Crystal record: CuAlW2O8 (C2/c)

CuAlW2O8 was built from CuInW2O8 (C2/c) by replacing In by Al.

We optimised the atoms and lattice with plane-wave PBEsol in Quantum ESPRESSO, keeping the symmetry. We then ran mBJ (VASP) and PBE+U (GPAW; U = 5.0 eV on Cu 3d) on the result.

Computing times, on virtual CPUs of a shared server
Method | k-points | One run
PBEsol (Quantum ESPRESSO) | 3×3×4 | 3.7 min on 8 CPUs
PBE+U (GPAW) | 3×3×4 | not given
mBJ (VASP) | 3×3×4 | not given
One run is the wall time to compute the 24-atom cell from scratch, at fixed geometry with those k-points, plus any analysis of its bands, orbitals and charges, which differs between methods.

Spin-orbit coupling is left out of the properties listed below, though the crystal holds W. In PBEsol, the valence edge lies off the points of symmetry and was only roughly located, which at times puts the hole mass 10% or more off.

Property | Method and value
Band gap (eV) | PBEsol gives 0.87, mBJ gives 0.78, PBE+U gives 1.31
Formation energy (eV/atom) | PBEsol gives −2.134
Volume per atom (Å³) | PBEsol gives 10.38
Harmonic-mean electron mass (m_e) | PBEsol gives 1.526
Harmonic-mean hole mass (m_e) | PBEsol gives 2.45

In PBEsol the gap is indirect; the valence edge is mainly Cu d; the conduction edge is mainly W d.

At 0 K, the machine-learned potential PET-MAD-S 1.6 finds no imaginary vibration in a supercell of 48 atoms.

{"space_group": "C2/c (No. 15)", "abc_angstrom": [9.071, 11.22, 4.894], "angles": [90, 90.31, 90], "sites": [["O", "8f", 0.1139, 0.1805, 0.5747], ["O", "8f", 0.1422, 0.5494, 0.0627], ["O", "8f", 0.1206, 0.3019, 0.1136], ["O", "8f", 0.1321, 0.0628, 0.0845], ["Cu", "4e", 0, 0.6653, 0.25], ["Al", "4e", 0, 0.1718, 0.25], ["W", "8f", 0.2511, 0.4112, 0.244]]}

Al has 6 O at 1.89 to 1.94 Å; Cu has 6 O at 2.05 to 2.19 Å; W has 6 O at 1.82 to 2.17 Å.